Relaxed structures: Zr5C4N

One point defect at a time was put into Zr5C4N: N-on-C antisite (site 1 of 2); C vacancy (site 2 of 2); Zr vacancy (site 3 of 3). The perfect cell has 30 atoms. Its lattice was held, and the atoms relaxed.

A neutral N-on-C antisite (site 1 of 2) in Zr5C4N (Immm), 30-atom cell, relaxed in r2SCAN:
30
Lattice="3.3175 4.6816 0 6.635 -4.6816 0 1.6587 2.3408 -8.2926" pbc="T T T"
N 8.294 0 -8.281
N 4.967 4.693 -8.286
N 8.302 4.67 -8.286
C 6.645 2.325 -6.657
N 9.952 2.341 -6.661
C 3.308 2.357 -6.657
Zr 6.633 0.015 -6.606
Zr 3.32 4.667 -6.606
Zr 6.635 4.682 -6.611
C 4.984 -0.008 -5.015
C 8.294 0 -5.019
Zr 1.66 2.337 -4.97
Zr 4.976 2.341 -4.969
Zr 8.292 2.345 -4.97
C 4.969 4.689 -5.015
C 6.635 -2.341 -3.295
Zr 3.317 0 -3.315
Zr 6.632 -0.001 -3.318
C 3.311 2.339 -3.294
C 6.641 2.343 -3.294
Zr 3.32 4.682 -3.318
Zr 4.973 -2.343 -1.682
Zr 1.662 2.343 -1.682
Zr 4.976 2.341 -1.687
C 1.651 -0.003 -1.624
C 4.984 0.003 -1.624
C 8.294 0 -1.622
Zr 3.317 0 -0.002
Zr 6.626 0.004 -0.011
Zr 3.327 4.677 -0.011

A neutral N-on-C antisite (site 1 of 2) in Zr5C4N (Immm), 30-atom cell, relaxed in PBEsol:
30
Lattice="3.2894 4.6417 0 6.5788 -4.6417 0 1.6447 2.3209 -8.2202" pbc="T T T"
N 8.224 0 -8.211
N 8.231 4.632 -8.214
N 4.926 4.651 -8.214
Zr 6.576 0.009 -6.556
C 3.281 2.335 -6.596
C 6.587 2.307 -6.596
N 9.868 2.321 -6.599
Zr 3.292 4.633 -6.556
Zr 6.579 4.642 -6.561
C 4.941 -0.006 -4.967
C 8.224 0 -4.97
C 4.927 4.648 -4.967
Zr 1.644 2.318 -4.928
Zr 4.934 2.321 -4.926
Zr 8.224 2.324 -4.928
C 6.579 -2.321 -3.268
Zr 3.289 0 -3.288
Zr 6.576 0 -3.289
C 3.284 2.32 -3.268
C 6.584 2.322 -3.268
Zr 3.292 4.642 -3.289
Zr 4.931 -2.322 -1.661
Zr 1.648 2.322 -1.661
Zr 4.934 2.321 -1.664
C 1.638 -0.003 -1.614
C 4.941 0.003 -1.614
C 8.224 0 -1.612
Zr 3.289 0 -0.002
Zr 6.572 0.003 -0.007
Zr 3.296 4.638 -0.007

A neutral C vacancy (site 2 of 2) in Zr5C4N (Immm), 30-atom cell, relaxed in r2SCAN:
29
Lattice="3.3175 4.6816 0 6.635 -4.6816 0 1.6587 2.3408 -8.2926" pbc="T T T"
Zr 6.626 -0.022 -6.6
Zr 9.961 0.022 -6.6
C 3.297 2.332 -6.627
C 6.655 2.349 -6.627
C 9.952 2.341 -6.627
Zr 6.635 4.682 -6.635
Zr 1.723 2.325 -5.052
Zr 8.229 2.357 -5.052
C 4.98 -0.014 -5.002
C 8.294 0 -4.99
Zr 4.976 2.341 -4.985
C 4.972 4.695 -5.002
Zr 3.317 0 -3.319
Zr 6.643 0.1 -3.32
C 6.651 2.312 -3.292
C 3.301 2.37 -3.292
Zr 3.309 4.581 -3.32
C 8.294 0 -1.651
Zr 4.976 2.341 -1.658
Zr 4.897 -2.327 -1.574
C 1.653 0.02 -1.644
C 4.982 -0.02 -1.644
Zr 1.738 2.327 -1.574
Zr 6.64 -4.646 -0.026
N 3.34 -2.331 -0.03
N 6.635 -2.341 -0.023
Zr 3.317 0 0
Zr 6.63 -0.035 -0.026
N 3.295 2.331 -0.03

A neutral C vacancy (site 2 of 2) in Zr5C4N (Immm), 30-atom cell, relaxed in PBEsol:
29
Lattice="3.2894 4.6417 0 6.5788 -4.6417 0 1.6447 2.3209 -8.2202" pbc="T T T"
Zr 6.571 -0.02 -6.553
Zr 9.876 0.02 -6.553
C 3.27 2.313 -6.565
C 6.599 2.329 -6.565
C 9.868 2.321 -6.567
Zr 6.579 4.642 -6.585
C 4.937 -0.012 -4.955
Zr 1.704 2.306 -5.002
Zr 8.164 2.336 -5.002
C 4.931 4.654 -4.955
C 8.224 0 -4.943
Zr 4.934 2.321 -4.939
Zr 3.289 0 -3.291
Zr 6.586 0.094 -3.293
C 3.273 2.35 -3.267
C 6.595 2.292 -3.267
Zr 3.282 4.548 -3.293
Zr 4.86 -2.309 -1.559
C 1.64 0.019 -1.633
C 4.939 -0.019 -1.633
C 8.224 0 -1.64
Zr 1.719 2.309 -1.559
Zr 4.934 2.321 -1.637
Zr 6.583 -4.609 -0.024
N 3.311 -2.312 -0.028
N 6.579 -2.321 -0.02
Zr 3.289 0 -0.001
Zr 6.574 -0.032 -0.024
N 3.268 2.312 -0.028

A neutral Zr vacancy (site 3 of 3) in Zr5C4N (Immm), 30-atom cell, relaxed in r2SCAN:
29
Lattice="3.3175 4.6816 0 6.635 -4.6816 0 1.6587 2.3408 -8.2926" pbc="T T T"
N 4.976 4.682 -8.274
N 8.404 -0.019 -8.171
N 8.183 4.7 -8.171
Zr 6.635 0 -6.707
C 3.317 2.341 -6.662
C 6.633 2.312 -6.688
C 9.954 2.369 -6.688
Zr 3.328 4.683 -6.631
Zr 6.625 4.68 -6.631
C 4.972 -0.025 -4.983
C 8.298 0.025 -4.983
Zr 1.67 2.34 -4.963
Zr 4.965 2.341 -4.963
C 4.976 4.682 -4.991
Zr 8.294 2.341 -4.926
C 6.724 -2.352 -3.401
C 6.546 2.352 -3.401
Zr 3.351 -0.032 -3.3
Zr 6.635 0 -3.287
Zr 9.919 0.032 -3.3
C 3.317 2.341 -3.306
Zr 8.247 -2.348 -1.656
Zr 5.023 2.348 -1.656
C 8.272 -0.146 -1.637
C 1.659 0 -1.641
C 4.998 0.146 -1.637
Zr 6.603 -4.638 -0.017
Zr 3.349 -0.043 -0.017
Zr 6.635 0 -0.03

A neutral Zr vacancy (site 3 of 3) in Zr5C4N (Immm), 30-atom cell, relaxed in PBEsol:
29
Lattice="3.2894 4.6417 0 6.5788 -4.6417 0 1.6447 2.3209 -8.2202" pbc="T T T"
N 4.934 4.642 -8.207
N 8.326 -0.013 -8.114
N 8.121 4.655 -8.114
Zr 6.579 0 -6.65
C 3.289 2.321 -6.598
C 6.579 2.298 -6.62
C 9.868 2.344 -6.62
Zr 3.301 4.646 -6.574
Zr 6.567 4.638 -6.574
C 4.933 -0.019 -4.941
C 8.225 0.019 -4.941
Zr 1.655 2.322 -4.923
Zr 4.924 2.319 -4.923
Zr 8.224 2.321 -4.894
C 4.934 4.642 -4.942
C 6.654 -2.327 -3.358
C 6.504 2.327 -3.358
Zr 3.32 -0.025 -3.273
Zr 6.579 0 -3.266
Zr 9.838 0.025 -3.273
C 3.289 2.321 -3.275
Zr 8.182 -2.33 -1.633
C 8.207 -0.124 -1.626
C 1.645 0 -1.629
C 4.95 0.124 -1.626
Zr 4.975 2.33 -1.633
Zr 6.551 -4.602 -0.017
Zr 3.317 -0.039 -0.017
Zr 6.579 0 -0.028
